Relaxed structures: Zr2Ir3PtSi4

One point defect at a time was put into Zr2Ir3PtSi4: Ir-on-Zr antisite; Zr-on-Ir antisite (4-fold site); Ir vacancy (5-fold site). The perfect cell has 40 atoms. Its lattice was held, and the atoms relaxed.

A neutral Ir-on-Zr antisite in Zr2Ir3PtSi4 (P-4m2), 40-atom cell, relaxed in r2SCAN:
40
Lattice="7.941 0 0 0 -7.941 0 -3.9705 3.9705 -10.0078" pbc="T T T"
Ir 0 -3.956 -9.917
Ir 0 -0.014 -9.917
Pt -1.999 1.985 -9.918
Pt 1.999 1.985 -9.918
Si -2.045 -3.912 -8.593
Si 2.045 -3.912 -8.593
Si -2.045 -0.058 -8.593
Si 2.045 -0.058 -8.593
Ir 3.971 -1.985 -7.885
Zr 0 1.985 -7.464
Zr 0 -1.985 -7.428
Zr 3.971 1.985 -7.44
Ir -2.055 -3.908 -6.308
Ir 2.055 -3.908 -6.308
Ir -2.055 -0.062 -6.308
Ir 2.055 -0.062 -6.308
Si 0 -3.959 -5.072
Si 0 -0.012 -5.072
Si 2.009 1.985 -5.059
Si 5.932 1.985 -5.059
Si 3.97 -3.935 -4.921
Si 2.031 -1.985 -4.933
Si 5.91 -1.985 -4.933
Si 3.97 -0.035 -4.921
Ir 0 -5.956 -3.806
Ir 3.971 -5.956 -3.678
Ir 0 -1.985 -3.708
Ir 3.971 -1.985 -3.549
Zr 2.006 -3.937 -2.526
Zr 5.935 -3.937 -2.526
Zr 2.006 -0.033 -2.526
Zr 5.935 -0.033 -2.526
Si 0 -5.956 -1.506
Si 3.971 -5.956 -1.383
Si 0 -1.985 -1.4
Si 3.97 -1.985 -1.273
Pt 1.973 -5.956 -0.074
Pt 5.969 -5.956 -0.074
Ir 0 -3.985 -0.07
Ir 0 0.015 -0.07

A neutral Ir-on-Zr antisite in Zr2Ir3PtSi4 (P-4m2), 40-atom cell, relaxed in PBEsol:
40
Lattice="7.9232 0.0003 0 -0.0003 -7.9232 0 -3.9614 3.9614 -9.9443" pbc="T T T"
Ir 0 -3.945 -9.858
Ir 0 -0.017 -9.858
Pt -1.996 1.981 -9.856
Pt 1.996 1.981 -9.856
Si -2.038 -3.904 -8.54
Si 2.038 -3.904 -8.54
Si -2.038 -0.058 -8.54
Si 2.038 -0.057 -8.54
Ir 3.962 -1.981 -7.795
Zr 0 -1.981 -7.384
Zr 0 1.981 -7.395
Zr 3.962 1.981 -7.389
Ir -2.054 -3.894 -6.266
Ir 2.053 -3.894 -6.266
Ir -2.054 -0.068 -6.266
Ir 2.054 -0.068 -6.266
Si 0 -3.945 -5.046
Si 0 -0.016 -5.046
Si -2.006 1.981 -5.036
Si 2.006 1.981 -5.036
Si 3.961 -3.918 -4.886
Si 2.031 -1.981 -4.894
Si 5.892 -1.981 -4.894
Si 3.962 -0.043 -4.886
Ir 0 -5.942 -3.796
Ir 3.961 -5.942 -3.669
Ir 0 -1.981 -3.689
Ir 3.962 -1.981 -3.516
Zr 1.999 -3.931 -2.517
Zr 5.924 -3.931 -2.517
Zr 1.999 -0.03 -2.517
Zr 5.924 -0.03 -2.517
Si 0 -5.942 -1.499
Si 3.961 -5.942 -1.383
Si 0 -1.981 -1.392
Si 3.962 -1.981 -1.257
Pt 1.969 -5.942 -0.073
Pt 5.954 -5.942 -0.073
Ir 0 -3.976 -0.066
Ir 0 0.015 -0.066

A neutral Zr-on-Ir antisite (4-fold site) in Zr2Ir3PtSi4 (P-4m2), 40-atom cell, relaxed in r2SCAN:
{"group": "I-4m2", "cell": {"a": 7.941, "c": 20.016}, "sites": [["Ir", "2b", 0, 0, 0.5], ["Ir", "4f", 0, 0.5, 0.002], ["Ir", "8i", 0, 0.2496, 0.811], ["Ir", "8i", 0, 0.2519, 0.3166], ["Pt", "8g", 0.2452, 0.2452, 0], ["Si", "2c", 0, 0.5, 0.25], ["Si", "2d", 0, 0.5, 0.75], ["Si", "4e", 0, 0, 0.2535], ["Si", "8h", 0.2458, 0.2542, 0.25], ["Si", "8i", 0, 0.2482, 0.4317], ["Si", "8i", 0, 0.2729, 0.9237], ["Zr", "2a", 0, 0, 0], ["Zr", "8i", 0, 0.2399, 0.6242], ["Zr", "8i", 0, 0.2486, 0.1314]]}

A neutral Zr-on-Ir antisite (4-fold site) in Zr2Ir3PtSi4 (P-4m2), 40-atom cell, relaxed in PBEsol:
{"group": "F222", "cell": {"a": 11.205, "b": 11.205, "c": 19.889}, "sites": [["Ir", "4b", 0, 0, 0.5], ["Ir", "8h", 0.25, 0.25, 0.5025], ["Ir", "16k", 0.1248, 0.1248, 0.189], ["Ir", "16k", 0.1259, 0.1259, 0.6838], ["Pt", "8e", 0.2456, 0, 0], ["Pt", "8f", 0, 0.2456, 0], ["Si", "4c", 0.25, 0.25, 0.25], ["Si", "4d", 0.25, 0.25, 0.75], ["Si", "8g", 0, 0, 0.2534], ["Si", "8i", 0.25, 0.0038, 0.75], ["Si", "8j", 0.0038, 0.25, 0.75], ["Si", "16k", 0.1238, 0.1238, 0.5686], ["Si", "16k", 0.1363, 0.1363, 0.0758], ["Zr", "4a", 0, 0, 0], ["Zr", "16k", 0.1205, 0.1205, 0.3751], ["Zr", "16k", 0.1243, 0.1243, 0.8686]]}

A neutral Ir vacancy (5-fold site) in Zr2Ir3PtSi4 (P-4m2), 40-atom cell, relaxed in r2SCAN:
39
Lattice="7.941 0 0 0 -7.941 0 -3.9705 3.9705 -10.0078" pbc="T T T"
Si -1.991 -3.962 -8.587
Si 1.991 -3.962 -8.587
Si -1.991 -0.008 -8.587
Si 1.991 -0.008 -8.587
Zr 3.971 -1.985 -7.619
Zr 0 -1.985 -7.517
Zr 0 1.985 -7.504
Zr 3.971 1.985 -7.504
Ir -2.037 -3.919 -6.269
Ir 2.037 -3.919 -6.269
Ir -2.037 -0.052 -6.269
Ir 2.037 -0.052 -6.269
Si 0 -3.982 -5.047
Si 0 0.011 -5.047
Si -1.975 1.985 -5.046
Si 1.975 1.985 -5.046
Si 3.97 -3.804 -4.829
Si 2.154 -1.985 -4.829
Si 5.787 -1.985 -4.829
Si 3.97 -0.167 -4.829
Ir 3.971 -5.956 -3.75
Ir 0 -1.985 -3.751
Ir 0 -5.956 -3.737
Zr 2.011 -3.94 -2.533
Zr 5.93 -3.94 -2.533
Zr 2.011 -0.031 -2.533
Zr 5.93 -0.031 -2.533
Si 3.971 -1.985 -1.552
Si 0 -5.956 -1.439
Si 3.971 -5.956 -1.435
Si 0 -1.985 -1.433
Pt 1.99 -5.956 -0.025
Pt 5.951 -5.956 -0.025
Ir 0 -3.966 -0.017
Ir 3.97 -3.961 -0.007
Pt 1.996 -1.985 -0.007
Pt 5.945 -1.985 -0.007
Ir 0 -0.005 -0.017
Ir 3.97 -0.01 -0.007

A neutral Ir vacancy (5-fold site) in Zr2Ir3PtSi4 (P-4m2), 40-atom cell, relaxed in PBEsol:
39
Lattice="7.9232 0.0003 0 -0.0003 -7.9232 0 -3.9614 3.9614 -9.9443" pbc="T T T"
Si -1.984 -3.957 -8.532
Si 1.984 -3.957 -8.532
Si -1.984 -0.005 -8.532
Si 1.984 -0.005 -8.532
Zr 3.962 -1.981 -7.56
Zr 0 -1.981 -7.461
Zr 0 1.981 -7.438
Zr 3.962 1.981 -7.447
Ir -2.042 -3.9 -6.22
Ir 2.042 -3.9 -6.22
Ir -2.042 -0.062 -6.22
Ir 2.042 -0.062 -6.22
Si 0 -3.966 -5.026
Si 0 0.005 -5.026
Si -1.977 1.981 -5.025
Si 1.977 1.981 -5.025
Si 3.961 -3.776 -4.766
Si 2.169 -1.981 -4.764
Si 5.754 -1.981 -4.764
Si 3.962 -0.186 -4.766
Ir 0 -5.942 -3.731
Ir 3.961 -5.942 -3.734
Ir 0 -1.981 -3.734
Zr 1.999 -3.94 -2.526
Zr 5.924 -3.94 -2.526
Zr 1.999 -0.021 -2.526
Zr 5.924 -0.021 -2.526
Si 3.962 -1.981 -1.591
Si 0 -5.942 -1.438
Si 3.961 -5.942 -1.427
Si 0 -1.981 -1.426
Pt 1.984 -5.942 -0.025
Pt 5.939 -5.942 -0.025
Ir 0 -3.958 -0.019
Ir 3.961 -3.948 -0.016
Pt 1.996 -1.981 -0.019
Pt 5.927 -1.981 -0.019
Ir 0 -0.004 -0.019
Ir 3.962 -0.013 -0.016
